Relaxed structures: V5Mn6Ge

Films of V5Mn6Ge with (010) faces were cut to different thicknesses. Each has the bulk's composition, and bare surfaces. Indices refer to the conventional cell of the ordered crystal (Cmmm). The in-plane lattice was held at the bulk's, and all atoms relaxed.

V5Mn6Ge (Cmmm), spin-polarized, relaxed in PBEsol:
{"group": "Cmmm", "cell": {"a": 4.017, "b": 12.046, "c": 5.682}, "sites": [["Ge", "2d", 0, 0, 0.5], ["Mn", "4l", 0, 0.5, 0.2434], ["Mn", "8n", 0, 0.1693, 0.2479], ["V", "2a", 0, 0, 0], ["V", "4i", 0, 0.3326, 0], ["V", "4j", 0, 0.3362, 0.5]]}

The (010) surface of V5Mn6Ge (Cmmm), 6.0 Å film, spin-polarized, relaxed in r2SCAN (doubtful):
12
Lattice="6.0059 0 0 0 4.2384 0 0 0 17.0778" pbc="T T F"
V 0 0 6.355
Mn 1.469 2.119 6.442
Mn 4.537 2.119 6.442
V 3.003 0 6.484
Mn 1.443 0 8.539
Mn 4.563 0 8.539
V 0 2.119 8.539
Ge 3.003 2.119 8.539
V 3.003 0 10.593
Mn 1.469 2.119 10.636
Mn 4.537 2.119 10.636
V 0 0 10.723

The (010) surface of V5Mn6Ge (Cmmm), 6.0 Å film, spin-polarized, relaxed in PBEsol (doubtful):
12
Lattice="5.682 0 0 0 4.0174 0 0 0 17.0778" pbc="T T F"
V 0 0 6.442
V 2.841 0 6.614
Mn 1.376 2.009 6.562
Mn 4.306 2.009 6.562
Mn 1.369 0 8.539
Mn 4.313 0 8.539
V 0 2.009 8.539
Ge 2.841 2.009 8.539
V 2.841 0 10.464
Mn 1.376 2.009 10.516
Mn 4.306 2.009 10.516
V 0 0 10.636

The (010) surface of V5Mn6Ge (Cmmm), 12.0 Å film, spin-polarized, relaxed in r2SCAN (doubtful):
24
Lattice="6.0059 0 0 0 4.2384 0 0 0 23.1007" pbc="T T F"
V 0 0 6.139
V 3.003 0 6.233
Mn 1.486 2.119 6.291
Mn 4.52 2.119 6.291
Mn 1.451 0 8.317
Mn 4.554 0 8.317
V 0 2.119 8.361
Ge 3.003 2.119 8.436
V 3.003 0 10.431
V 0 0 10.475
Mn 1.479 2.119 10.531
Mn 4.527 2.119 10.531
Mn 1.479 0 12.57
Mn 4.527 0 12.57
V 0 2.119 12.625
V 3.003 2.119 12.67
V 0 0 14.74
Ge 3.003 0 14.665
Mn 1.451 2.119 14.784
Mn 4.554 2.119 14.784
Mn 1.486 0 16.81
Mn 4.52 0 16.81
V 3.003 2.119 16.868
V 0 2.119 16.961

The (010) surface of V5Mn6Ge (Cmmm), 12.0 Å film, spin-polarized, relaxed in PBEsol (doubtful):
24
Lattice="5.682 0 0 0 4.0174 0 0 0 23.1007" pbc="T T F"
V 0 0 6.473
V 2.841 0 6.629
Mn 1.383 2.009 6.576
Mn 4.299 2.009 6.576
Mn 1.38 0 8.52
Mn 4.302 0 8.52
V 0 2.009 8.532
Ge 2.841 2.009 8.574
V 2.841 0 10.519
V 0 0 10.557
Mn 1.41 2.009 10.58
Mn 4.272 2.009 10.58
Mn 1.41 0 12.521
Mn 4.272 0 12.521
V 0 2.009 12.543
V 2.841 2.009 12.582
Ge 2.841 0 14.526
V 0 0 14.568
Mn 1.38 2.009 14.581
Mn 4.302 2.009 14.581
Mn 1.383 0 16.524
Mn 4.299 0 16.524
V 2.841 2.009 16.471
V 0 2.009 16.628

The (010) surface of V5Mn6Ge (Cmmm), 18.1 Å film, spin-polarized, relaxed in r2SCAN (doubtful):
36
Lattice="6.0059 0 0 0 4.2384 0 0 0 29.1235" pbc="T T F"
V 0 0 5.961
V 3.003 0 6.05
Mn 1.487 2.119 6.118
Mn 4.519 2.119 6.118
Mn 1.454 0 8.141
Mn 4.552 0 8.141
V 0 2.119 8.184
Ge 3.003 2.119 8.268
V 0 0 10.298
V 3.003 0 10.253
Mn 1.476 2.119 10.356
Mn 4.529 2.119 10.356
Mn 1.491 0 12.416
Mn 4.515 0 12.416
V 0 2.119 12.439
V 3.003 2.119 12.479
V 0 0 14.562
Ge 3.003 0 14.562
Mn 1.458 2.119 14.562
Mn 4.548 2.119 14.562
V 3.003 2.119 16.645
Mn 1.491 0 16.708
Mn 4.515 0 16.708
V 0 2.119 16.685
V 0 0 18.825
Mn 1.476 2.119 18.767
Mn 4.529 2.119 18.767
V 3.003 0 18.87
V 0 2.119 20.939
Ge 3.003 2.119 20.856
Mn 1.454 0 20.983
Mn 4.552 0 20.983
Mn 1.487 2.119 23.006
Mn 4.519 2.119 23.006
V 3.003 0 23.073
V 0 0 23.162

The (010) surface of V5Mn6Ge (Cmmm), 18.1 Å film, spin-polarized, relaxed in PBEsol (doubtful):
36
Lattice="5.682 0 0 0 4.0174 0 0 0 29.1235" pbc="T T F"
V 0 0 6.474
V 2.841 0 6.637
Mn 1.383 2.009 6.576
Mn 4.299 2.009 6.576
Mn 1.377 0 8.515
Mn 4.305 0 8.515
V 0 2.009 8.54
Ge 2.841 2.009 8.579
V 2.841 0 10.526
V 0 0 10.571
Mn 1.41 2.009 10.575
Mn 4.272 2.009 10.575
Mn 1.408 0 12.52
Mn 4.274 0 12.52
V 0 2.009 12.556
V 2.841 2.009 12.591
V 0 0 14.562
Ge 2.841 0 14.562
Mn 1.387 2.009 14.562
Mn 4.295 2.009 14.562
V 2.841 2.009 16.532
Mn 1.408 0 16.604
Mn 4.274 0 16.604
V 0 2.009 16.567
Mn 1.41 2.009 18.549
Mn 4.272 2.009 18.549
V 0 0 18.552
V 2.841 0 18.598
Ge 2.841 2.009 20.544
Mn 1.377 0 20.609
Mn 4.305 0 20.609
V 0 2.009 20.584
V 2.841 0 22.486
Mn 1.383 2.009 22.547
Mn 4.299 2.009 22.547
V 0 0 22.649
